Computed properties of Mg2CuZnS4 (P4mm)

Mg2CuZnS4 was built from Mg2CdZnO4 (P4mm; itself made from Mg3ZnO4 by substitution) by replacing Cd by Hg, then replacing O by S, then replacing Hg by Cu.

PBEsol: plane-wave DFT (VASP), gave the structure
PET-OMAD-S: machine-learned potential, relaxed for itself
r2SCAN: meta-GGA DFT (our DFT code), relaxed for itself
PBE: plane-wave DFT (our DFT code), relaxed for itself

Computing times, on virtual CPUs of a shared Intel Xeon (Granite Rapids) server
Method | k-points | One run
PBEsol (VASP) | 11×11×4 | not given
PBE (our DFT code) | 11×11×4 | 1.7 min on 2 CPUs
r2SCAN (our DFT code) | 11×11×4 | 59 s on 1 CPU
PET-OMAD-S | n/a | under 1 s on 1 CPU
One run is the wall time to compute the 8-atom cell from scratch, at fixed geometry with those k-points, plus any analysis of its bands, orbitals and charges, which differs between methods.

A machine-learned potential finds that this structure, once disturbed, distorts and gains at least 33 meV per atom. The density of states is a broadened average over interpolated bands, and can be 20% or more from the value at the Fermi level itself. The formation energy's elemental references include the S8 molecule.

Property | Method and value
Formation energy (eV/atom) | PBEsol gives −0.865, PET-OMAD-S gives −0.869, r2SCAN gives −1.014, PBE gives −0.819
Volume per atom (Å³) | PBEsol gives 16.15, PET-OMAD-S gives 16.14, r2SCAN gives 16.51, PBE gives 16.83
Bulk modulus (GPa) | PET-OMAD-S gives 89
Density of states at E_F (states/eV per atom) | PBEsol gives 0.36, r2SCAN gives 0.36, PBE gives 0.38

It has no band gap in PBEsol, and the states at the Fermi level are mainly Cu d and S p. Local-orbital optB88-vdW in the program CP2K has no result, as it failed a test of convergence.

At 0 K, PET-OMAD-S finds it unstable, with imaginary vibration in a supercell of 32 atoms (down to 107i cm⁻¹).

The crystal is tetragonal (P4mm). Its primitive cell in POSCAR format:
Mg2CuZnS4
1.0
3.5789 0 0
0 3.5789 0
0 0 10.0868
S Mg Zn Cu
4 2 1 1
Direct
0 0 0.2454
0.5 0.5 0.9892
0 0 0.7562
0.5 0.5 0.5083
0 0 0.5064
0.5 0.5 0.2469
0 0 0.9962
0.5 0.5 0.7514